Relaxed structures: MnCoPd2Ni8

In MnCoPd2Ni8, every Ni atom was replaced by Fe, Cu, Ge or Pt. Each began in the structure of MnCoPd2Ni8, and the atoms and the lattice relaxed within its symmetry.

MnCoPd2Fe8 (I4mm), spin-polarized, relaxed in PBEsol:
{"group": "I4mm", "cell": {"a": 3.957, "c": 18.204}, "sites": [["Co", "2a", 0, 0, 0.8993], ["Fe", "2a", 0, 0, 0.0953], ["Fe", "2a", 0, 0, 0.2507], ["Fe", "2a", 0, 0, 0.5945], ["Fe", "2a", 0, 0, 0.7484], ["Fe", "4b", 0, 0.5, 0.1725], ["Fe", "4b", 0, 0.5, 0.3267], ["Mn", "2a", 0, 0, 0.4102], ["Pd", "4b", 0, 0.5, 0.0016]]}

MnCoPd2Cu8 (I4mm), spin-polarized, relaxed in PBEsol:
{"group": "I4mm", "cell": {"a": 3.701, "c": 20.955}, "sites": [["Co", "2a", 0, 0, 0.9105], ["Cu", "2a", 0, 0, 0.0897], ["Cu", "2a", 0, 0, 0.2492], ["Cu", "2a", 0, 0, 0.5901], ["Cu", "2a", 0, 0, 0.7494], ["Cu", "4b", 0, 0.5, 0.1695], ["Cu", "4b", 0, 0.5, 0.3294], ["Mn", "2a", 0, 0, 0.4123], ["Pd", "4b", 0, 0.5, 0.0005]]}

MnCoPd2Ge8 (I4mm), spin-polarized, not the ground state, unstable to distortion according to a learned potential, relaxed in PBEsol:
{"group": "I4mm", "cell": {"a": 4.897, "c": 15.648}, "sites": [["Co", "2a", 0, 0, 0.8982], ["Ge", "2a", 0, 0, 0.0553], ["Ge", "2a", 0, 0, 0.2417], ["Ge", "2a", 0, 0, 0.5587], ["Ge", "2a", 0, 0, 0.7427], ["Ge", "4b", 0, 0.5, 0.1785], ["Ge", "4b", 0, 0.5, 0.3585], ["Mn", "2a", 0, 0, 0.3995], ["Pd", "4b", 0, 0.5, 0.0149]]}

MnCoPd2Pt8 (I4mm), spin-polarized, relaxed in PBEsol:
{"group": "I4mm", "cell": {"a": 3.866, "c": 23.131}, "sites": [["Co", "2a", 0, 0, 0.9169], ["Mn", "2a", 0, 0, 0.4169], ["Pd", "4b", 0, 0.5, 0.4934], ["Pt", "2a", 0, 0, 0.0801], ["Pt", "2a", 0, 0, 0.2523], ["Pt", "2a", 0, 0, 0.5804], ["Pt", "2a", 0, 0, 0.7525], ["Pt", "4b", 0, 0.5, 0.1663], ["Pt", "4b", 0, 0.5, 0.3407]]}

MnCoPd2Cu8 (I4mm), held on the lattice of MnCoPd2Ni8, spin-polarized, relaxed in r2SCAN:
{"group": "I4mm", "cell": {"a": 3.631, "c": 21.178}, "sites": [["Co", "2a", 0, 0, 0.9105], ["Cu", "2a", 0, 0, 0.0908], ["Cu", "2a", 0, 0, 0.2484], ["Cu", "2a", 0, 0, 0.591], ["Cu", "2a", 0, 0, 0.7486], ["Cu", "4b", 0, 0.5, 0.1697], ["Cu", "4b", 0, 0.5, 0.3278], ["Mn", "2a", 0, 0, 0.4118], ["Pd", "4b", 0, 0.5, 0.0019]]}

MnCoPd2Cu8 (I4mm), held on the lattice of MnCoPd2Ni8, spin-polarized, relaxed in PBEsol:
{"group": "I4mm", "cell": {"a": 3.598, "c": 21.003}, "sites": [["Co", "2a", 0, 0, 0.9106], ["Cu", "2a", 0, 0, 0.0897], ["Cu", "2a", 0, 0, 0.2493], ["Cu", "2a", 0, 0, 0.5901], ["Cu", "2a", 0, 0, 0.7495], ["Cu", "4b", 0, 0.5, 0.1696], ["Cu", "4b", 0, 0.5, 0.3295], ["Mn", "2a", 0, 0, 0.4119], ["Pd", "4b", 0, 0.5, 0.0004]]}
